Computed properties of Cd2HgO3 (Imm2)

The starting structure is a calculated one from the Alexandria database (agm003417030).

How was it computed?
Structure relaxed by r2SCAN in the program VASP. Also run on that structure: the hybrid HSE06 (VASP). Relaxed separately: PBEsol (VASP) and the machine-learned potential MACE-MPA-0.

Computing times, on virtual CPUs of a shared Intel Xeon server
Method | k-points | One run
r2SCAN (VASP) | 7×7×7 | not given
r2SCAN (GPAW) | 7×7×7 | 6.9 min on 4 CPUs
PBEsol (VASP) | 7×7×7 | not given
MS2 (GPAW) | 7×7×7 | 11 min on 4 CPUs
HSE06 (VASP) | 4×4×4 | not given
M05-2X (VASP) | 4×4×4 | not given
MACE-MPA-0 | n/a | under 1 s on 1 CPU
One run is the wall time to compute the 6-atom cell from scratch, at fixed geometry with those k-points, plus any analysis of its bands, orbitals and charges, which differs between methods.

Spin-orbit coupling is left out of the properties listed below, though the crystal holds Hg.

Where are the atoms?
Orthorhombic, Imm2 (No. 44), with a = 3.636 Å, b = 10.926 Å, c = 5.132 Å
O 2b (1/2, 0, 0.268), 4d (0, 0.1715, 0.749)
Cd 4d (0, 0.3329, 0.006)
Hg 2a (0, 0, 0.999)

Cd has 4 O at 2.20 Å; Hg has 4 O at 2.27 to 2.28 Å.

What is known of its stability?
At 0 K, PBEsol finds no imaginary vibration at the zone centre.

What does the calculation predict?
Property | r2SCAN | HSE06 | PBEsol | MACE-MPA-0
Band gap (eV) | 0.00 | 0.33 | 0.00 | n/a
Formation energy (eV/atom) | −0.856 | n/a | −0.752 | −0.858
Volume per atom (Å³) | 16.99 | n/a | 16.77 | 17.66
Bulk modulus (GPa) | 103 | n/a | 102 | 87
Shear modulus (GPa) | 10 | n/a | 11 | 14
Debye temperature from elasticity (K) | 150 | n/a | 156 | 181
Highest TO phonon at Γ (cm⁻¹) | n/a | n/a | 447 | 427

It has no band gap in r2SCAN. M05-2X typically makes a semiconductor's gap 2.1 eV too wide. The hybrid M05-2X in the program VASP disagrees on the band gap, giving 3.08 eV. Local-orbital vdW-DF in the program SIESTA has no result, as it relaxes the crystal to another structure.